Relaxed structures: Fe2Co5Ni5

Biaxial strain was applied to Fe2Co5Ni5 in the (010) plane. Positive strain is tensile. Indices refer to the conventional cell of the ordered crystal (C2/m). The atoms and the rest of the lattice relaxed, so that the only stress is the imposed one.

Fe2Co5Ni5 (C2/m), -1% biaxial strain in the (010) plane, spin-polarized, relaxed in PBEsol:
{"group": "C2/m", "cell": {"a": 10.281, "b": 3.549, "c": 7.663, "beta": 116.37}, "sites": [["Co", "2a", 0, 0, 0], ["Co", "4i", 0.1693, 0, 0.5015], ["Co", "4i", 0.2484, 0, 0.2521], ["Fe", "4i", 0.0841, 0, 0.7499], ["Ni", "2d", 0, 0.5, 0.5], ["Ni", "4i", 0.0835, 0.5, 0.2497], ["Ni", "4i", 0.1659, 0.5, 0]]}

Fe2Co5Ni5 (C2/m), -0.5% biaxial strain in the (010) plane, spin-polarized, relaxed in PBEsol:
{"group": "C2/m", "cell": {"a": 10.333, "b": 3.528, "c": 7.702, "beta": 116.37}, "sites": [["Co", "2a", 0, 0, 0], ["Co", "4i", 0.1695, 0, 0.5018], ["Co", "4i", 0.2485, 0, 0.2523], ["Fe", "4i", 0.0842, 0, 0.7501], ["Ni", "2d", 0, 0.5, 0.5], ["Ni", "4i", 0.0835, 0.5, 0.2498], ["Ni", "4i", 0.1658, 0.5, 0.0002]]}

Fe2Co5Ni5 (C2/m), +0.5% biaxial strain in the (010) plane, spin-polarized, relaxed in PBEsol:
{"group": "C2/m", "cell": {"a": 10.437, "b": 3.487, "c": 7.779, "beta": 116.37}, "sites": [["Co", "2a", 0, 0, 0], ["Co", "4i", 0.1699, 0, 0.5024], ["Co", "4i", 0.2488, 0, 0.2527], ["Fe", "4i", 0.0844, 0, 0.7506], ["Ni", "2d", 0, 0.5, 0.5], ["Ni", "4i", 0.0834, 0.5, 0.25], ["Ni", "4i", 0.1656, 0.5, 0.0005]]}

Fe2Co5Ni5 (C2/m), +1% biaxial strain in the (010) plane, spin-polarized, relaxed in PBEsol:
{"group": "C2/m", "cell": {"a": 10.489, "b": 3.467, "c": 7.818, "beta": 116.37}, "sites": [["Co", "2a", 0, 0, 0], ["Co", "4i", 0.1701, 0, 0.5027], ["Co", "4i", 0.249, 0, 0.2529], ["Fe", "4i", 0.0845, 0, 0.7508], ["Ni", "2d", 0, 0.5, 0.5], ["Ni", "4i", 0.0834, 0.5, 0.2501], ["Ni", "4i", 0.1655, 0.5, 0.0006]]}

Fe2Co5Ni5 (C2/m), +1% biaxial strain in the (010) plane, other dimensions held, spin-polarized, relaxed in PBEsol:
{"group": "C2/m", "cell": {"a": 10.489, "b": 3.508, "c": 7.818, "beta": 116.37}, "sites": [["Co", "2a", 0, 0, 0], ["Co", "4i", 0.1701, 0, 0.5025], ["Co", "4i", 0.2487, 0, 0.2528], ["Fe", "4i", 0.0844, 0, 0.7506], ["Ni", "2d", 0, 0.5, 0.5], ["Ni", "4i", 0.0834, 0.5, 0.25], ["Ni", "4i", 0.1656, 0.5, 0.0005]]}
